Relaxed structures from a DFT study of P on Ti's site in Pb2ZrTiO6 (R3m)

They can include metastable forms and reference structures, such as a clean host or a free molecule. Learned potentials proposed many of the starting structures, and made any amorphous part.

A periodic cell (78 O, 1 P, 26 Pb, 12 Ti and 13 Zr atoms, charge +1), relaxed in r2SCAN:
130
Lattice="11.4679 -3.3105 4.7477 8.6009 1.6552 -9.4954 2.867 8.2762 9.4954" pbc="T T T"
O 9.823 2.363 -7.545
P 8.622 1.652 -6.374
O 7.371 0.923 -5.514
O 9.873 0.925 -5.506
O 8.61 3.098 -5.503
O 12.859 0.831 -5.355
O 15.763 0.803 -5.303
Pb 11.434 3.286 -4.824
Zr 11.457 0 -3.905
Zr 17.254 -0.04 -3.853
Zr 8.588 4.955 -3.902
O 12.948 -0.866 -2.907
O 15.684 -0.884 -2.904
O 5.771 1.737 -2.912
O 17.199 1.724 -2.894
O 11.443 1.756 -2.914
O 7.083 4.055 -2.911
O 10.107 4.077 -2.912
O 12.795 4.101 -2.88
O 18.808 -0.941 -2.809
Pb 8.519 1.632 -2.5
Pb 14.337 1.638 -2.458
Pb 11.446 6.567 -2.446
Ti 14.336 -1.672 -1.52
Ti 5.7 3.295 -1.515
Ti 11.442 3.297 -1.517
Ti 17.202 3.284 -1.521
O 2.784 -0.022 -0.558
O 8.578 -0.007 -0.59
O 14.314 -0.01 -0.608
O 4.262 2.443 -0.564
O 18.634 2.419 -0.611
O 7.137 2.468 -0.583
O 10.023 2.483 -0.58
O 12.876 2.465 -0.589
O 15.758 2.468 -0.593
O 17.218 4.945 -0.59
O 11.442 4.984 -0.569
O 10.03 7.47 -0.572
O 12.864 7.474 -0.577
Pb 11.453 0.001 -0.056
Pb 17.225 -0.034 -0.074
Pb 8.612 4.965 -0.056
Pb 5.732 -0.003 -0.044
Pb 14.309 4.941 -0.046
Zr 8.588 1.653 0.846
Zr 2.823 1.609 0.885
Zr 14.329 1.637 0.856
Zr 17.192 6.612 0.859
Zr 11.461 6.67 0.88
O 14.326 3.401 1.848
O 20.071 3.361 1.848
O 12.966 5.755 1.849
O 11.444 -1.58 1.867
O 12.823 0.728 1.865
O 15.832 0.735 1.859
O 4.341 0.751 1.868
O 7.06 0.775 1.862
O 10.106 0.765 1.86
O 2.811 3.37 1.855
O 8.612 3.413 1.854
O 7.243 5.731 1.859
O 15.673 5.734 1.85
O 18.718 5.728 1.855
O 9.949 5.775 1.855
O 11.472 8.487 1.934
Pb 8.583 -1.654 2.303
Pb 14.28 -1.634 2.307
Pb 5.733 3.308 2.295
Pb 11.434 3.328 2.287
Pb 17.179 3.307 2.296
Pb 8.653 8.296 2.286
Pb 14.336 8.268 2.272
Ti 5.743 -0.017 3.244
Ti 11.446 0 3.227
Ti 8.584 4.97 3.225
Ti 14.319 4.961 3.231
Ti 20.056 4.966 3.233
O 17.187 1.644 4.142
O 10.029 4.132 4.141
O 18.625 4.126 4.149
O 14.294 6.646 4.132
O 8.652 6.656 4.139
O 10.021 -0.855 4.171
O 12.856 -0.878 4.182
O 5.733 1.646 4.161
O 11.462 1.642 4.156
O 4.297 4.139 4.151
O 12.899 4.124 4.153
O 15.756 4.14 4.16
O 7.158 4.157 4.164
O 20.079 6.608 4.175
Pb 8.592 1.631 4.701
Pb 14.312 1.645 4.696
Pb 5.657 6.575 4.696
Pb 17.203 6.628 4.698
Pb 11.432 6.677 4.653
Zr 5.717 3.289 5.615
Zr 11.455 3.321 5.602
Zr 17.196 3.306 5.61
Zr 8.547 8.25 5.608
O 7.243 2.414 6.605
O 9.931 2.432 6.6
O 12.983 2.438 6.598
O 15.68 2.387 6.593
O 5.707 5.064 6.606
O 11.436 5.068 6.602
O 17.176 5.065 6.6
O 4.376 7.399 6.597
O 7.086 7.414 6.625
O 10.132 7.442 6.566
O 12.801 7.406 6.578
Pb 11.496 -0.032 7.017
Pb 8.613 4.915 7.046
Pb 14.315 4.979 7.025
Ti 14.323 1.643 7.963
Ti 5.718 6.603 7.983
Ti 11.454 6.621 7.958
O 12.879 0.777 8.881
O 14.333 3.291 8.9
O 7.142 5.778 8.91
O 10.01 5.798 8.886
O 12.9 5.791 8.881
O 15.775 5.779 8.904
O 18.685 5.822 8.885
Pb 11.457 3.299 9.443
Zr 14.316 4.958 10.347
O 12.799 4.074 11.345
O 8.609 6.707 11.363
Pb 14.359 4.953 14.082

A periodic cell (36 O, 1 P, 12 Pb, 5 Ti and 6 Zr atoms, charge -1), relaxed in r2SCAN:
60
Lattice="5.7339 -6.621 -4.7477 -2.867 8.2762 -4.7477 5.7339 6.621 4.7477" pbc="T T T"
Pb 2.93 1.7 -9.357
O 1.603 2.825 -7.88
O 3.178 -0.008 -7.821
O 4.386 2.572 -7.651
P 2.804 1.643 -5.716
O 7.231 5.819 -5.372
O 5.553 -1.553 -5.326
O 1.481 5.769 -5.319
O 4.215 0.969 -5.22
O 4.401 5.8 -5.23
O 3.024 3.17 -5.092
Pb 3.036 -1.73 -4.909
Pb 5.666 3.336 -4.799
O 1.755 1.011 -4.663
Zr 8.561 4.92 -3.962
Zr 5.801 0.004 -3.876
Zr 2.799 4.969 -3.888
O 4.135 -0.74 -2.889
O 5.571 1.796 -2.866
O 7.102 4.073 -2.866
O 4.451 4.285 -2.856
O 3.009 6.711 -2.872
O 1.614 9.048 -2.879
O 4.284 9.024 -2.859
O 7.219 -0.866 -2.828
O 1.355 4.092 -2.82
Pb 5.86 -3.649 -2.637
Pb 8.786 1.697 -2.513
Pb 5.493 6.561 -2.538
Pb -0.3 6.783 -2.547
Pb 3.031 1.542 -2.44
Ti 2.922 -1.661 -1.546
Ti 8.599 -1.645 -1.508
Ti 0.04 3.344 -1.537
Ti 5.772 3.385 -1.529
Ti 2.861 8.291 -1.512
O 9.878 2.717 -0.657
O 8.611 0.039 -0.598
O 7.092 2.511 -0.588
O 4.29 2.666 -0.557
O 5.796 5.062 -0.556
O 4.382 7.469 -0.572
O 2.978 9.897 -0.593
O 4.452 12.233 -0.611
O 2.965 -0.018 -0.512
O 1.453 7.508 -0.506
O 1.32 2.605 -0.413
Pb 5.811 -0.052 -0.06
Pb 2.952 4.977 -0.05
Pb 5.583 10.026 -0.122
Zr 8.53 1.704 0.792
Zr 3.019 1.71 0.852
Zr 5.786 6.654 0.928
O 8.584 3.51 1.786
O 4.193 5.772 1.833
O 4.405 10.691 1.771
O 2.905 3.463 1.875
O 5.58 8.363 2.018
O 7.106 5.695 2.094
Pb 5.851 3.52 2.239

A periodic cell (36 O, 1 P, 12 Pb, 5 Ti and 6 Zr atoms, atomic moments summing to 0.8 μB), relaxed in r2SCAN:
60
Lattice="5.7339 -6.621 -4.7477 -2.867 8.2762 -4.7477 5.7339 6.621 4.7477" pbc="T T T"
O 4.251 2.527 -7.785
Pb 2.837 4.435 -7.232
P 2.851 1.121 -6.172
O 5.652 -1.595 -5.321
O 4.132 0.805 -5.34
O 7.192 5.916 -5.283
O 2.9 3.435 -5.2
O 1.389 5.949 -5.202
O 4.361 5.938 -5.163
Pb 5.606 3.285 -4.826
Zr 5.761 -0.05 -3.863
Zr 2.828 4.967 -3.908
Zr 8.556 4.972 -3.907
O 5.584 1.792 -2.95
O 7.206 9.142 -3.026
O 4.142 -0.778 -2.879
O 7.26 -0.815 -2.852
O 7.047 4.103 -2.912
O 1.508 9.049 -2.866
O 4.388 4.234 -2.827
O 1.256 4.252 -2.838
O 2.867 6.77 -2.824
O 4.179 9.055 -2.849
Pb 5.455 6.582 -2.558
O 8.582 6.701 -2.627
Pb 2.982 1.599 -2.505
Pb 8.64 1.73 -2.464
Pb 0.168 6.613 -2.527
Ti 2.88 -1.615 -1.494
Ti 8.55 -1.617 -1.481
Ti 0.025 3.35 -1.512
Ti 5.73 3.384 -1.538
Ti 2.834 8.362 -1.499
O 2.889 0.089 -0.626
O 8.573 0.08 -0.618
O 7.16 2.546 -0.626
O 10.022 2.525 -0.598
O 1.422 2.581 -0.564
O 4.296 2.552 -0.618
O 5.706 5.012 -0.572
O 7.337 7.393 -0.556
O 1.366 7.502 -0.571
O 4.306 7.515 -0.567
O 2.845 9.983 -0.537
O 4.302 12.474 -0.503
Pb 5.693 -0.054 -0.08
Pb -0.015 0.141 -0.053
Pb 8.655 4.829 -0.008
Pb 2.899 4.979 -0.032
Pb 5.699 9.998 -0.042
Zr 2.94 1.725 0.84
Zr 8.492 1.661 0.848
Zr 5.735 6.659 0.853
O 5.769 8.433 1.841
O 4.32 10.709 1.847
O 8.597 3.42 1.918
O 2.914 3.468 1.905
O 7.179 5.706 1.893
O 4.249 5.787 1.859
Pb 5.72 3.555 2.306

A periodic cell (36 O, 1 P, 12 Pb, 5 Ti and 6 Zr atoms, atomic moments summing to 0.8 μB), relaxed in r2SCAN:
60
Lattice="5.7339 -6.621 -4.7477 -2.867 8.2762 -4.7477 5.7339 6.621 4.7477" pbc="T T T"
Pb 2.852 1.684 -9.275
O 4.449 2.278 -7.664
O 1.542 2.74 -7.659
P 2.874 1.659 -5.754
O 1.397 5.611 -5.368
O 5.774 -1.617 -5.319
O 7.092 5.666 -5.346
O 4.266 5.821 -5.316
O 4.084 0.833 -5.192
O 1.558 1.024 -5.176
O 2.98 3.112 -5.163
Pb 5.828 3.34 -4.851
Pb -0.013 3.365 -4.798
Zr 5.776 -0.003 -3.862
Zr 2.873 5 -3.875
Zr 8.636 4.951 -3.917
O 4.322 -1.018 -2.88
O 7.326 -0.772 -2.89
O 5.595 1.757 -2.869
O 1.399 4.012 -2.881
O 7.135 3.969 -2.933
O 4.46 4.257 -2.869
O 8.315 6.612 -2.916
O 2.695 6.721 -2.891
O 4.23 8.966 -2.86
O 1.587 9.144 -2.915
Pb 5.547 -3.362 -2.562
Pb 8.717 1.693 -2.459
Pb 5.854 6.534 -2.529
Pb 0.025 6.825 -2.527
Pb 2.84 1.656 -2.407
Ti 5.749 3.32 -1.57
Ti 8.565 -1.669 -1.495
Ti 2.852 -1.65 -1.544
Ti 0.017 3.365 -1.516
Ti 2.915 8.276 -1.529
O 3.065 -0.019 -0.588
O 8.663 -0.008 -0.566
O 1.409 2.473 -0.552
O 7.125 2.461 -0.605
O 4.301 2.613 -0.585
O 9.979 2.616 -0.584
O 5.919 5.041 -0.619
O 1.316 7.568 -0.612
O 2.903 9.915 -0.606
O 4.306 12.44 -0.57
O 4.257 7.394 -0.541
Pb 5.684 0.029 -0.096
Pb 8.614 4.884 -0.094
Pb 2.879 4.98 -0.076
Zr 8.526 1.637 0.841
Zr 2.893 1.723 0.851
Zr 5.733 6.611 0.904
O 8.497 3.437 1.825
O 2.823 3.461 1.851
O 4.292 5.663 1.876
O 7.327 5.842 1.897
O 5.641 8.371 1.885
O 4.425 10.74 1.859
Pb 5.678 3.342 2.276

A periodic cell (36 O, 1 P, 12 Pb, 5 Ti and 6 Zr atoms, charge +1), relaxed in HSE06:
60
Lattice="5.7339 -6.621 -4.7477 -2.867 8.2762 -4.7477 5.7339 6.621 4.7477" pbc="T T T"
O 4.113 2.371 -7.553
Pb 2.872 4.893 -7.157
P 2.862 1.646 -6.362
O 4.109 0.926 -5.5
O 2.857 3.089 -5.51
O 5.712 -1.634 -5.329
O 4.313 5.731 -5.317
O 1.43 5.755 -5.331
O 7.169 5.829 -5.289
Pb 2.872 -1.595 -4.769
Pb 0.035 3.3 -4.764
Pb 5.707 3.298 -4.754
Zr 5.769 -0.022 -3.843
Zr 2.864 5.01 -3.841
Zr 8.608 5.01 -3.824
O 7.242 -0.862 -2.858
O 4.194 -0.837 -2.885
O 5.718 1.75 -2.875
O 4.348 4.037 -2.883
O 1.369 4.051 -2.883
O 7.096 4.109 -2.858
O 2.869 6.698 -2.858
O 1.495 9.049 -2.859
O 4.23 9.064 -2.864
O 8.597 6.841 -2.8
O 7.349 8.988 -2.801
Pb 2.907 1.706 -2.458
Pb 8.602 1.705 -2.393
Pb 5.767 6.649 -2.421
Pb -0.025 6.679 -2.406
Ti 2.888 -1.646 -1.484
Ti 0.012 3.321 -1.489
Ti 5.737 3.305 -1.471
Ti 8.599 -1.673 -1.449
Ti 2.869 8.315 -1.448
O 7.341 7.538 -0.751
O 10.065 2.447 -0.557
O 5.743 4.983 -0.596
O 1.41 7.484 -0.563
O 4.318 7.482 -0.573
O 4.293 12.457 -0.557
O 2.837 -0.014 -0.543
O 8.608 -0.027 -0.541
O 1.409 2.487 -0.538
O 4.302 2.483 -0.533
O 7.158 2.468 -0.546
O 2.872 9.945 -0.538
Pb 5.752 0.067 0.022
Pb 2.881 4.928 0.012
Zr 2.833 1.631 0.91
Zr 8.653 1.643 0.916
Zr 5.716 6.616 0.883
O 7.241 5.734 1.849
O 2.849 3.393 1.88
O 8.619 3.382 1.889
O 4.245 5.738 1.874
O 5.744 8.368 1.862
O 4.367 10.726 1.894
Pb 5.78 3.339 2.346
Pb 5.753 6.622 4.635

A periodic cell (36 O, 1 P, 12 Pb, 5 Ti and 6 Zr atoms, net moment 1 μB), relaxed in HSE06:
60
Lattice="5.7339 -6.621 -4.7477 -2.867 8.2762 -4.7477 5.7339 6.621 4.7477" pbc="T T T"
Pb 2.91 1.675 -9.257
O 3.148 -0.012 -7.693
O 4.217 2.743 -7.696
P 2.859 1.665 -5.745
O 5.553 -1.586 -5.395
O 4.336 5.624 -5.389
O 1.452 5.818 -5.325
O 7.158 5.831 -5.324
O 1.635 0.854 -5.193
O 4.165 1.008 -5.183
O 2.772 3.122 -5.174
Pb 5.752 3.34 -4.764
Zr 5.742 -0.024 -3.877
Zr 8.578 4.948 -3.921
Zr 2.868 5.013 -3.876
O 7.027 8.908 -2.96
O 7.15 -1.019 -2.922
O 4.149 -0.813 -2.896
O 5.815 1.716 -2.894
O 4.351 4.033 -2.9
O 7.061 4.09 -2.905
O 1.279 4.267 -2.892
O 3.028 6.721 -2.904
O 1.52 8.981 -2.863
O 4.17 9.127 -2.938
Pb 5.96 -3.379 -2.545
Pb 8.502 1.735 -2.47
Pb -0.116 6.484 -2.533
Pb 5.694 6.866 -2.495
Pb 2.859 1.626 -2.385
Ti 2.933 -1.656 -1.504
Ti 8.633 -1.658 -1.515
Ti -0.005 3.293 -1.533
Ti 5.713 3.409 -1.525
Ti 2.82 8.287 -1.517
O 2.842 0 -0.572
O 8.402 -0.04 -0.619
O 4.341 2.482 -0.608
O 7.158 2.548 -0.628
O 10.046 2.483 -0.596
O 1.465 2.668 -0.587
O 5.71 4.991 -0.555
O 1.482 7.405 -0.563
O 4.412 7.561 -0.615
O 2.844 9.903 -0.609
O 4.382 12.305 -0.612
Pb 5.803 0.057 -0.075
Pb 2.854 4.934 -0.072
Pb 5.658 9.981 -0.063
Pb 8.582 4.949 -0.022
Zr 8.585 1.706 0.813
Zr 2.979 1.667 0.872
Zr 5.679 6.639 0.925
O 8.588 3.437 1.834
O 2.953 3.459 1.809
O 4.343 10.607 1.804
O 7.165 5.693 1.874
O 4.147 5.844 1.878
O 5.844 8.406 1.876
Pb 5.888 3.385 2.28

A periodic cell (36 O, 1 P, 12 Pb, 5 Ti and 6 Zr atoms, charge -1), relaxed in HSE06:
60
Lattice="5.7339 -6.621 -4.7477 -2.867 8.2762 -4.7477 5.7339 6.621 4.7477" pbc="T T T"
Pb 2.86 1.671 -9.439
O 4.31 2.503 -7.777
Pb 2.911 4.47 -7.333
O 5.547 -1.55 -5.324
O 4.176 0.931 -5.262
O 2.898 3.152 -5.278
O 1.437 5.57 -5.316
O 4.326 5.72 -5.282
O 7.134 5.767 -5.345
P 2.873 1.662 -4.827
Pb 5.857 3.341 -4.764
Pb 2.832 8.234 -4.754
Pb -0.02 3.371 -4.737
Zr 8.644 4.908 -3.974
Zr 5.73 -0.034 -3.805
Zr 2.88 4.993 -3.802
O 8.623 6.659 -3.07
O 7.18 9.111 -3.085
O 7.242 -0.933 -2.908
O 5.799 1.751 -2.881
O 4.401 4.071 -2.859
O 7.11 4.108 -2.941
O 2.844 6.737 -2.889
O 1.504 9.078 -2.869
O 4.17 9.085 -2.904
O 4.208 -0.823 -2.773
O 1.402 4.05 -2.816
Pb -0.339 6.973 -2.581
Pb 6.183 6.824 -2.533
Pb 8.539 1.677 -2.443
Pb 2.557 1.485 -2.262
Ti 2.977 -1.752 -1.456
Ti 8.537 -1.721 -1.482
Ti 5.704 3.407 -1.537
Ti 2.869 8.203 -1.478
Ti -0.04 3.442 -1.446
O 7.203 2.555 -0.667
O 4.354 12.26 -0.655
O 8.507 -0.025 -0.626
O 9.972 2.559 -0.645
O 5.894 5.053 -0.606
O 7.324 7.548 -0.588
O 2.81 9.905 -0.63
O 1.444 7.462 -0.536
O 4.327 7.512 -0.544
O 4.455 2.628 -0.444
O 2.993 -0.306 -0.294
O 1.268 2.773 -0.299
Pb 8.58 4.86 -0.017
Pb 2.788 4.963 -0.018
Zr 2.967 1.722 0.789
Zr 8.488 1.67 0.781
Zr 5.676 6.584 0.904
O 8.595 3.422 1.791
O 4.407 10.672 1.803
O 2.908 3.402 1.887
O 4.213 5.725 1.855
O 7.284 5.846 1.91
O 5.871 8.341 1.91
Pb 5.708 3.257 2.28

A periodic cell (36 O, 1 P, 12 Pb, 5 Ti and 6 Zr atoms, net moment 1 μB), relaxed in HSE06:
60
Lattice="5.7339 -6.621 -4.7477 -2.867 8.2762 -4.7477 5.7339 6.621 4.7477" pbc="T T T"
O 4.126 2.363 -7.506
Pb 2.816 4.857 -7.144
P 2.865 1.631 -6.357
O 4.113 0.912 -5.482
O 2.852 3.065 -5.498
O 5.733 -1.611 -5.349
O 1.452 5.745 -5.336
O 4.296 5.657 -5.309
O 7.321 5.883 -5.249
Pb 0.02 3.34 -4.751
Pb 5.679 3.323 -4.752
Pb 2.901 -1.633 -4.748
Zr 5.756 0 -3.868
Zr 2.869 5.038 -3.845
Zr 8.59 5.004 -3.821
O 4.208 -0.83 -2.906
O 7.239 -0.808 -2.889
O 5.723 1.769 -2.886
O 1.379 4.043 -2.904
O 4.339 4.034 -2.877
O 1.496 9.051 -2.884
O 4.232 9.06 -2.852
O 7.083 4.135 -2.845
O 2.872 6.711 -2.849
O 8.613 6.849 -2.779
O 7.358 8.98 -2.793
Pb 8.615 1.638 -2.368
Pb 2.906 1.732 -2.448
Pb 5.751 6.645 -2.421
Pb -0.053 6.662 -2.42
Ti 2.872 -1.657 -1.486
Ti 8.54 -1.693 -1.528
Ti 0.006 3.326 -1.491
Ti 5.738 3.301 -1.471
Ti 2.861 8.318 -1.45
O 7.339 7.519 -0.75
O 2.913 -0.022 -0.556
O 1.45 2.517 -0.564
O 4.326 2.462 -0.55
O 5.731 4.987 -0.601
O 1.4 7.503 -0.584
O 4.319 7.482 -0.578
O 8.751 0.087 -0.521
O 7.162 2.477 -0.534
O 10.08 2.521 -0.542
O 2.864 9.94 -0.526
O 4.364 12.423 -0.537
Pb 11.263 -0.109 -0.166
Pb 5.677 0.108 0.017
Pb 2.872 4.9 0.002
Zr 2.754 1.583 0.9
Zr 8.626 1.63 0.921
Zr 5.742 6.625 0.861
O 2.903 3.349 1.834
O 8.676 3.397 1.885
O 4.274 5.747 1.852
O 7.245 5.723 1.857
O 5.737 8.362 1.869
O 4.403 10.741 1.89
Pb 5.665 3.36 2.372

A periodic cell (36 O, 1 P, 12 Pb, 5 Ti and 6 Zr atoms, charge +1), relaxed in DD-RSH-CAM:
60
Lattice="5.7339 -6.621 -4.7477 -2.867 8.2762 -4.7477 5.7339 6.621 4.7477" pbc="T T T"
O 4.113 2.362 -7.607
Pb 2.872 4.855 -7.131
P 2.855 1.635 -6.397
O 4.089 0.924 -5.564
O 2.858 3.062 -5.574
O 5.72 -1.632 -5.327
O 4.309 5.724 -5.304
O 1.436 5.757 -5.327
O 7.161 5.81 -5.293
Pb 2.88 -1.585 -4.736
Pb 0.044 3.3 -4.735
Pb 5.692 3.296 -4.725
Zr 5.806 -0.042 -3.809
Zr 8.606 4.992 -3.832
Zr 2.862 5.06 -3.807
O 4.197 -0.838 -2.894
O 5.709 1.746 -2.88
O 4.34 4.039 -2.887
O 1.37 4.054 -2.89
O 7.093 4.104 -2.858
O 7.352 8.984 -2.851
O 1.498 9.059 -2.86
O 4.23 9.078 -2.863
O 7.259 -0.875 -2.836
O 2.872 6.728 -2.833
O 8.591 6.845 -2.849
Pb 2.908 1.709 -2.439
Pb 8.612 1.716 -2.365
Pb -0.062 6.693 -2.382
Pb 5.794 6.677 -2.395
Ti 2.898 -1.645 -1.479
Ti 0.015 3.33 -1.486
Ti 5.737 3.32 -1.476
Ti 8.592 -1.679 -1.43
Ti 2.866 8.303 -1.434
O 7.35 7.542 -0.812
O 2.856 -0.016 -0.559
O 1.416 2.502 -0.557
O 7.147 2.467 -0.557
O 10.06 2.461 -0.573
O 5.734 4.98 -0.592
O 1.407 7.488 -0.554
O 4.316 7.484 -0.565
O 4.303 12.452 -0.571
O 8.603 -0.034 -0.541
O 4.305 2.492 -0.543
O 2.872 9.941 -0.54
Pb 5.752 0.098 0.04
Pb 2.88 4.894 0.032
Zr 2.842 1.631 0.906
Zr 8.646 1.653 0.916
Zr 5.682 6.597 0.914
O 7.246 5.741 1.836
O 2.837 3.384 1.877
O 8.628 3.385 1.883
O 4.233 5.719 1.889
O 5.742 8.37 1.851
O 4.371 10.733 1.889
Pb 5.79 3.323 2.38
Pb 5.754 6.618 4.655

A periodic cell (36 O, 1 P, 12 Pb, 5 Ti and 6 Zr atoms, net moment 1 μB), relaxed in DD-RSH-CAM:
60
Lattice="5.7339 -6.621 -4.7477 -2.867 8.2762 -4.7477 5.7339 6.621 4.7477" pbc="T T T"
Pb 2.923 1.674 -9.235
O 4.266 2.715 -7.726
P 2.855 1.666 -5.686
O 5.604 -1.591 -5.396
O 4.313 5.683 -5.382
O 1.421 5.797 -5.306
O 7.138 5.794 -5.338
O 1.598 0.928 -5.168
O 4.117 0.941 -5.162
O 2.855 3.117 -5.147
Pb 5.743 3.305 -4.719
Zr 5.744 -0.036 -3.872
Zr 8.553 4.933 -3.939
Zr 2.871 5.023 -3.866
O 8.85 6.587 -2.98
O 7.043 8.952 -3.005
O 7.179 -0.967 -2.919
O 4.178 -0.881 -2.896
O 5.748 1.713 -2.911
O 7.093 4.021 -2.901
O 4.398 4.098 -2.897
O 1.307 4.217 -2.901
O 2.977 6.724 -2.894
O 1.59 9.043 -2.863
O 4.24 9.029 -2.949
Pb 6.076 -3.401 -2.56
Pb -0.192 6.388 -2.553
Pb 8.461 1.714 -2.45
Pb 5.651 6.964 -2.506
Pb 2.84 1.63 -2.344
Ti 2.961 -1.66 -1.508
Ti 8.64 -1.652 -1.523
Ti -0.015 3.28 -1.545
Ti 5.705 3.429 -1.518
Ti 2.801 8.279 -1.506
O 2.91 0.012 -0.591
O 8.439 -0.032 -0.648
O 4.299 2.548 -0.616
O 7.119 2.496 -0.638
O 9.998 2.535 -0.631
O 1.435 2.635 -0.61
O 4.386 7.513 -0.613
O 2.916 9.906 -0.62
O 4.372 12.342 -0.633
O 5.75 4.976 -0.54
O 1.475 7.457 -0.543
Pb 5.828 0.033 -0.054
Pb 2.845 4.923 -0.063
Pb 8.564 4.964 0.007
Pb 5.658 10 -0.049
Zr 8.589 1.723 0.799
Zr 3.019 1.651 0.867
Zr 5.659 6.637 0.926
O 8.509 3.445 1.829
O 2.832 3.453 1.805
O 4.405 10.715 1.789
O 7.186 5.748 1.861
O 4.165 5.764 1.869
O 5.751 8.415 1.876
Pb 5.932 3.411 2.304

A periodic cell (36 O, 1 P, 12 Pb, 5 Ti and 6 Zr atoms, charge -1), relaxed in DD-RSH-CAM:
60
Lattice="5.7339 -6.621 -4.7477 -2.867 8.2762 -4.7477 5.7339 6.621 4.7477" pbc="T T T"
Pb 2.859 1.67 -9.449
O 4.323 2.505 -7.807
Pb 2.919 4.437 -7.325
O 7.137 5.757 -5.367
O 5.556 -1.544 -5.314
O 2.904 3.14 -5.256
O 1.44 5.562 -5.309
O 4.336 5.73 -5.273
O 4.166 0.933 -5.243
P 2.87 1.658 -4.823
Pb 5.852 3.337 -4.73
Pb -0.003 3.373 -4.703
Pb 2.824 8.227 -4.729
Zr 8.65 4.899 -3.979
Zr 5.73 -0.035 -3.792
Zr 2.887 4.999 -3.789
O 8.615 6.654 -3.1
O 7.187 9.123 -3.111
O 7.246 -0.922 -2.901
O 5.795 1.755 -2.884
O 4.414 4.084 -2.857
O 7.114 4.108 -2.946
O 2.836 6.739 -2.884
O 1.5 9.081 -2.885
O 4.17 9.076 -2.914
O 4.208 -0.84 -2.778
O 1.4 4.053 -2.82
Pb -0.344 7.01 -2.574
Pb 6.204 6.821 -2.525
Pb 8.546 1.677 -2.425
Pb 2.508 1.455 -2.264
Ti 8.535 -1.725 -1.484
Ti 5.702 3.405 -1.535
Ti 2.869 8.203 -1.477
Ti 2.993 -1.765 -1.447
Ti -0.044 3.462 -1.438
O 7.203 2.552 -0.673
O 9.965 2.578 -0.657
O 4.359 12.255 -0.661
O 8.52 -0.025 -0.637
O 5.897 5.052 -0.614
O 7.334 7.554 -0.588
O 2.818 9.906 -0.643
O 4.455 2.639 -0.453
O 1.446 7.478 -0.537
O 4.313 7.507 -0.546
O 3.003 -0.328 -0.302
O 1.253 2.784 -0.31
Pb 8.582 4.865 0.02
Pb 2.768 4.966 -0.003
Zr 2.979 1.739 0.772
Zr 8.483 1.668 0.781
Zr 5.655 6.574 0.894
O 8.588 3.414 1.793
O 4.207 5.716 1.848
O 4.412 10.682 1.804
O 2.889 3.406 1.877
O 7.277 5.852 1.892
O 5.872 8.334 1.893
Pb 5.72 3.258 2.302

A periodic cell (36 O, 1 P, 12 Pb, 5 Ti and 6 Zr atoms, net moment 1 μB), relaxed in DD-RSH-CAM:
60
Lattice="5.7339 -6.621 -4.7477 -2.867 8.2762 -4.7477 5.7339 6.621 4.7477" pbc="T T T"
O 4.121 2.353 -7.541
Pb 2.818 4.834 -7.111
P 2.864 1.617 -6.388
O 4.099 0.905 -5.527
O 2.849 3.036 -5.546
O 5.738 -1.61 -5.348
O 1.449 5.743 -5.332
O 4.281 5.65 -5.305
O 7.328 5.863 -5.247
Pb 2.902 -1.628 -4.724
Pb 0.029 3.338 -4.727
Pb 5.671 3.319 -4.729
Zr 5.779 -0.009 -3.848
Zr 8.592 4.988 -3.822
Zr 2.871 5.068 -3.825
O 4.212 -0.83 -2.914
O 7.247 -0.815 -2.881
O 5.716 1.773 -2.895
O 1.383 4.046 -2.908
O 4.34 4.041 -2.884
O 7.085 4.129 -2.852
O 1.496 9.056 -2.888
O 4.227 9.073 -2.854
O 2.868 6.731 -2.843
O 8.607 6.845 -2.811
O 7.354 8.975 -2.826
Pb 2.908 1.734 -2.426
Pb -0.072 6.672 -2.392
Pb 5.773 6.663 -2.39
Pb 8.619 1.649 -2.337
Ti 2.876 -1.658 -1.484
Ti 8.541 -1.698 -1.514
Ti 0.008 3.333 -1.49
Ti 5.742 3.314 -1.476
Ti 2.863 8.31 -1.443
O 7.347 7.517 -0.796
O 2.918 -0.019 -0.563
O 1.454 2.52 -0.573
O 4.33 2.474 -0.57
O 10.082 2.528 -0.558
O 5.73 4.991 -0.605
O 1.401 7.503 -0.585
O 4.321 7.478 -0.581
O 4.366 12.425 -0.555
O 8.746 0.099 -0.518
O 7.157 2.48 -0.547
O 2.868 9.935 -0.535
Pb 11.257 -0.111 -0.139
Pb 5.667 0.135 0.037
Pb 2.876 4.878 0.031
Zr 2.753 1.583 0.903
Zr 8.616 1.637 0.923
Zr 5.722 6.613 0.885
O 2.884 3.345 1.832
O 8.676 3.405 1.881
O 4.27 5.736 1.861
O 7.252 5.734 1.851
O 5.742 8.365 1.861
O 4.416 10.745 1.883
Pb 5.676 3.345 2.399

A periodic cell (36 O, 12 Pb, 6 Ti and 6 Zr atoms), relaxed in DD-RSH-CAM:
60
Lattice="5.7339 -6.621 -4.7477 -2.867 8.2762 -4.7477 5.7339 6.621 4.7477" pbc="T T T"
O 4.216 2.469 -7.64
Ti 2.866 1.653 -6.232
O 5.731 -1.657 -5.345
O 4.294 0.832 -5.332
O 2.897 3.299 -5.338
O 1.422 5.806 -5.314
O 4.309 5.793 -5.336
O 7.159 5.816 -5.318
Pb 5.714 3.293 -4.727
Pb -2.798 8.272 -4.722
Pb 2.971 8.289 -4.73
Zr 5.716 -0.014 -3.869
Zr 2.873 4.964 -3.861
Zr 8.583 4.971 -3.869
O 4.177 -0.864 -2.879
O 7.219 -0.893 -2.886
O 5.746 1.738 -2.892
O 1.35 4.107 -2.884
O 4.386 4.065 -2.884
O 7.101 4.056 -2.875
O 2.915 6.712 -2.884
O 8.663 6.719 -2.892
O 1.538 9.038 -2.863
O 4.251 9.044 -2.896
O 7.242 9.018 -2.877
Pb 5.889 -3.32 -2.404
Pb 2.852 1.661 -2.391
Pb 8.503 1.71 -2.399
Pb -0.046 6.548 -2.398
Pb 5.689 6.733 -2.398
Ti 2.919 -1.655 -1.486
Ti 8.642 -1.641 -1.488
Ti -0.004 3.285 -1.491
Ti 5.711 3.345 -1.486
Ti 2.833 8.29 -1.485
O 2.829 0.001 -0.588
O 8.555 -0.007 -0.583
O 1.418 2.495 -0.581
O 4.295 2.486 -0.586
O 7.148 2.482 -0.588
O 10.039 2.485 -0.581
O 5.717 4.952 -0.572
O 1.458 7.448 -0.567
O 7.191 7.438 -0.578
O 4.312 7.465 -0.592
O 2.888 9.923 -0.578
O 4.312 12.415 -0.589
Pb 2.83 4.941 0.021
Pb 8.547 5.012 0.016
Pb 5.708 9.963 0.015
Zr 2.918 1.637 0.896
Zr 8.642 1.674 0.882
Zr 5.698 6.643 0.887
O 2.811 3.4 1.862
O 8.545 3.415 1.87
O 4.198 5.732 1.871
O 7.205 5.73 1.853
O 5.746 8.389 1.87
O 4.388 10.726 1.853
Pb 5.867 3.358 2.337
